Relaxed structures: Fe

In pure Fe, every Fe atom was replaced by Zr, Nb or Ta. Each began in the structure of Fe, and the atoms and the lattice relaxed within its symmetry.

Fe (P6/mmm), spin-polarized, relaxed in BLYP (VASP):
{"group": "P6/mmm", "cell": {"a": 4.25, "c": 2.406}, "sites": [["Fe", "1a", 0, 0, 0], ["Fe", "2d", "1/3", "2/3", 0.5]]}

Fe (P6/mmm), spin-polarized, relaxed in revTPSS (VASP):
{"group": "P6/mmm", "cell": {"a": 4.129, "c": 2.352}, "sites": [["Fe", "1a", 0, 0, 0], ["Fe", "2d", "1/3", "2/3", 0.5]]}

Fe (P6/mmm), spin-polarized, relaxed in HSE03 (our DFT code):
{"group": "P6/mmm", "cell": {"a": 4.298, "c": 2.436}, "sites": [["Fe", "1a", 0, 0, 0], ["Fe", "2d", "1/3", "2/3", 0.5]]}

Zr (P6/mmm), relaxed in HSE03 (our DFT code):
{"group": "P6/mmm", "cell": {"a": 5.036, "c": 3.153}, "sites": [["Zr", "1a", 0, 0, 0], ["Zr", "2d", "1/3", "2/3", 0.5]]}

Nb (P6/mmm), unstable to distortion according to a learned potential, relaxed in revTPSS (VASP):
{"group": "P6/mmm", "cell": {"a": 4.863, "c": 2.683}, "sites": [["Nb", "1a", 0, 0, 0], ["Nb", "2d", "1/3", "2/3", 0.5]]}

Nb (P6/mmm), unstable to distortion according to a learned potential, relaxed in HSE06 (our DFT code):
{"group": "P6/mmm", "cell": {"a": 4.864, "c": 2.663}, "sites": [["Nb", "1a", 0, 0, 0], ["Nb", "2d", "1/3", "2/3", 0.5]]}

Nb (P6/mmm), unstable to distortion according to a learned potential, relaxed in HSE03 (our DFT code):
{"group": "P6/mmm", "cell": {"a": 4.866, "c": 2.664}, "sites": [["Nb", "1a", 0, 0, 0], ["Nb", "2d", "1/3", "2/3", 0.5]]}

Ta (P6/mmm), unstable to distortion according to a learned potential, relaxed in BLYP (VASP):
{"group": "P6/mmm", "cell": {"a": 4.929, "c": 2.756}, "sites": [["Ta", "1a", 0, 0, 0], ["Ta", "2d", "1/3", "2/3", 0.5]]}

Ta (P6/mmm), unstable to distortion according to a learned potential, relaxed in revTPSS (VASP):
{"group": "P6/mmm", "cell": {"a": 4.809, "c": 2.707}, "sites": [["Ta", "1a", 0, 0, 0], ["Ta", "2d", "1/3", "2/3", 0.5]]}

Ta (P6/mmm), unstable to distortion according to a learned potential, relaxed in HSE06 (our DFT code):
{"group": "P6/mmm", "cell": {"a": 4.861, "c": 2.712}, "sites": [["Ta", "1a", 0, 0, 0], ["Ta", "2d", "1/3", "2/3", 0.5]]}

Ta (P6/mmm), unstable to distortion according to a learned potential, relaxed in HSE03 (our DFT code):
{"group": "P6/mmm", "cell": {"a": 4.858, "c": 2.714}, "sites": [["Ta", "1a", 0, 0, 0], ["Ta", "2d", "1/3", "2/3", 0.5]]}
